Relaxed structures: HgNCl

In HgNCl at 4 GPa, every Cl atom was replaced by Br or I. Each began in the structure of HgNCl, and the atoms and the lattice relaxed at 4 GPa within its symmetry.

HgNCl (P21/c), at 4 GPa, relaxed in r2SCAN (VASP):
{"group": "P2_1/c", "cell": {"a": 5.975, "b": 7.529, "c": 6.825, "beta": 120.3}, "sites": [["Cl", "4e", 0.0176, 0.1948, 0.5369], ["Hg", "2a", 0, 0, 0], ["Hg", "2b", 0.5, 0, 0], ["N", "4e", 0.4656, 0.5572, 0.9406]]}

HgNCl (P21/c), at 4 GPa, relaxed in PBE (Quantum ESPRESSO):
{"group": "P2_1/c", "cell": {"a": 6.103, "b": 7.504, "c": 7.035, "beta": 119.26}, "sites": [["Cl", "4e", 0.0268, 0.1956, 0.5562], ["Hg", "2a", 0, 0, 0], ["Hg", "2b", 0.5, 0, 0], ["N", "4e", 0.4633, 0.5538, 0.938]]}

HgNBr (P21/c), at 4 GPa, relaxed in r2SCAN (VASP):
{"group": "P2_1/c", "cell": {"a": 6.019, "b": 7.963, "c": 7.159, "beta": 122.49}, "sites": [["Br", "4e", 0.0161, 0.1944, 0.534], ["Hg", "2a", 0, 0, 0], ["Hg", "2b", 0.5, 0, 0], ["N", "4e", 0.4683, 0.5552, 0.944]]}

HgNBr (P21/c), at 4 GPa, relaxed in PBE (Quantum ESPRESSO):
{"group": "P2_1/c", "cell": {"a": 6.142, "b": 7.913, "c": 7.307, "beta": 121.18}, "sites": [["Br", "4e", 0.0265, 0.193, 0.5533], ["Hg", "2a", 0, 0, 0], ["Hg", "2b", 0.5, 0, 0], ["N", "4e", 0.4653, 0.5518, 0.9402]]}

HgNI (P21/c), at 4 GPa, relaxed in r2SCAN (VASP):
{"group": "P2_1/c", "cell": {"a": 5.982, "b": 8.762, "c": 8.063, "beta": 129.1}, "sites": [["Hg", "2a", 0, 0, 0], ["Hg", "2b", 0.5, 0, 0], ["I", "4e", 0.0225, 0.2013, 0.5301], ["N", "4e", 0.4568, 0.5492, 0.9442]]}

HgNI (P21/c), at 4 GPa, relaxed in PBE (Quantum ESPRESSO):
{"group": "P2_1/c", "cell": {"a": 6.163, "b": 8.619, "c": 7.924, "beta": 126.21}, "sites": [["Hg", "2a", 0, 0, 0], ["Hg", "2b", 0.5, 0, 0], ["I", "4e", 0.0268, 0.1958, 0.5424], ["N", "4e", 0.462, 0.5496, 0.9447]]}
